Relaxed structures: Mn2Fe3Pt2Ni3

In Mn2Fe3Pt2Ni3, every Fe atom was replaced by V, Mo or Ru. Each began in the structure of Mn2Fe3Pt2Ni3, and the atoms and the lattice relaxed within its symmetry.

Mn2Fe3Pt2Ni3 (P4/mmm), spin-polarized, relaxed in r2SCAN (doubtful):
{"group": "P4/mmm", "cell": {"a": 2.706, "c": 17.462}, "sites": [["Fe", "1a", 0, 0, 0], ["Fe", "2g", 0, 0, 0.4062], ["Mn", "2g", 0, 0, 0.1872], ["Ni", "1d", 0.5, 0.5, 0.5], ["Ni", "2h", 0.5, 0.5, 0.0887], ["Pt", "2h", 0.5, 0.5, 0.2991]]}

Mn2V3Pt2Ni3 (P4/mmm), spin-polarized, relaxed in r2SCAN (doubtful):
{"group": "P4/mmm", "cell": {"a": 2.748, "c": 17.516}, "sites": [["Mn", "2g", 0, 0, 0.1869], ["Ni", "1d", 0.5, 0.5, 0.5], ["Ni", "2h", 0.5, 0.5, 0.0901], ["Pt", "2h", 0.5, 0.5, 0.2992], ["V", "1a", 0, 0, 0], ["V", "2g", 0, 0, 0.4054]]}

Mn2Ru3Pt2Ni3 (P4/mmm), spin-polarized, relaxed in r2SCAN (doubtful):
{"group": "P4/mmm", "cell": {"a": 2.695, "c": 18.193}, "sites": [["Mn", "2g", 0, 0, 0.1896], ["Ni", "1d", 0.5, 0.5, 0.5], ["Ni", "2h", 0.5, 0.5, 0.0954], ["Pt", "2h", 0.5, 0.5, 0.2986], ["Ru", "1a", 0, 0, 0], ["Ru", "2g", 0, 0, 0.4071]]}

Mn2Mo3Pt2Ni3 (P4/mmm), held on the lattice of Mn2Fe3Pt2Ni3, spin-polarized, relaxed in PBEsol:
{"group": "P4/mmm", "cell": {"a": 2.641, "c": 17.448}, "sites": [["Mn", "2g", 0, 0, 0.1856], ["Mo", "1a", 0, 0, 0], ["Mo", "2g", 0, 0, 0.4021], ["Ni", "1d", 0.5, 0.5, 0.5], ["Ni", "2h", 0.5, 0.5, 0.0986], ["Pt", "2h", 0.5, 0.5, 0.2893]]}

Mn2Mo3Pt2Ni3 (P4/mmm), held on the lattice of Mn2Fe3Pt2Ni3, spin-polarized, relaxed in r2SCAN (doubtful):
{"group": "P4/mmm", "cell": {"a": 2.706, "c": 17.463}, "sites": [["Mn", "2g", 0, 0, 0.1864], ["Mo", "1a", 0, 0, 0], ["Mo", "2g", 0, 0, 0.403], ["Ni", "1d", 0.5, 0.5, 0.5], ["Ni", "2h", 0.5, 0.5, 0.0988], ["Pt", "2h", 0.5, 0.5, 0.2911]]}
